Computed properties of Co10Pt5Ni (Pm)

This crystal was built from Co10Pd5Ni (Pm; itself made from Co by substitution) by replacing Pd by Pt.

How was it computed?
Our DFT code relaxed the cell in PBEsol, with our DFT code's soft PAW datasets, plane waves to 420 eV, Gaussian smearing of 0.1 eV. That geometry also served for r2SCAN+rVV10 (our DFT code). A copy was also relaxed with the machine-learned potential PET-OMat-S.

Computing times, on virtual CPUs of a shared Intel Xeon (Granite Rapids) server
Method | k-points | One run
PBEsol (our DFT code) | 8×7×4 | 3.7 min on 16 CPUs
r2SCAN+rVV10 (our DFT code) | 8×7×4 | 3.9 min on 12 CPUs
PET-OMat-S | n/a | under 1 s on 1 CPU
One run is the wall time to compute the 16-atom cell from scratch, at fixed geometry with those k-points, plus any analysis of its bands, orbitals and charges, which differs between methods.

The spins were started parallel, and another order may lie lower.

What does the calculation predict?
Method | Formation energy (eV/atom) | Spin moment per atom (μB) | Volume per atom (Å³) | Bulk modulus (GPa)
PBEsol | −0.049 | 1.28 | 12.05 | n/a
PET-OMat-S | −0.064 | n/a | 12.51 | 165
r2SCAN+rVV10 | n/a | 1.38 | n/a | n/a

It has no band gap in PBEsol, and the states at the Fermi level are mainly Co d. The force field EAM disagrees on the bulk modulus, giving 215 GPa. Local-orbital PBE in the program CP2K has no result, as it didn't converge within the allowed steps.

What is known of its stability?
At 0 K, PET-OMat-S finds no imaginary vibration in a supercell of 64 atoms.

Where are the atoms?
The crystal is monoclinic (Pm). Its primitive cell in extended XYZ format, in Å:
16
Lattice="0.0011 -4.4567 0 0 0 -5.2143 8.2978 0.0019 0" pbc="T T T"
Co 7.257 -2.975 -2.607
Co 5.239 -3.727 -1.397
Co 0.986 -3.733 -1.4
Co 5.239 -3.727 -3.817
Co 0.986 -3.733 -3.814
Co 7.249 -0.739 -1.41
Co 3.126 -0.736 -1.368
Co 7.249 -0.739 -3.805
Co 5.223 -1.452 -2.607
Co 3.126 -0.736 -3.846
Ni 0.997 -1.471 -2.607
Pt 3.116 -2.959 -2.607
Pt 7.263 -3.045 0
Pt 3.108 -3.052 0
Pt 5.202 -1.408 0
Pt 1.024 -1.405 0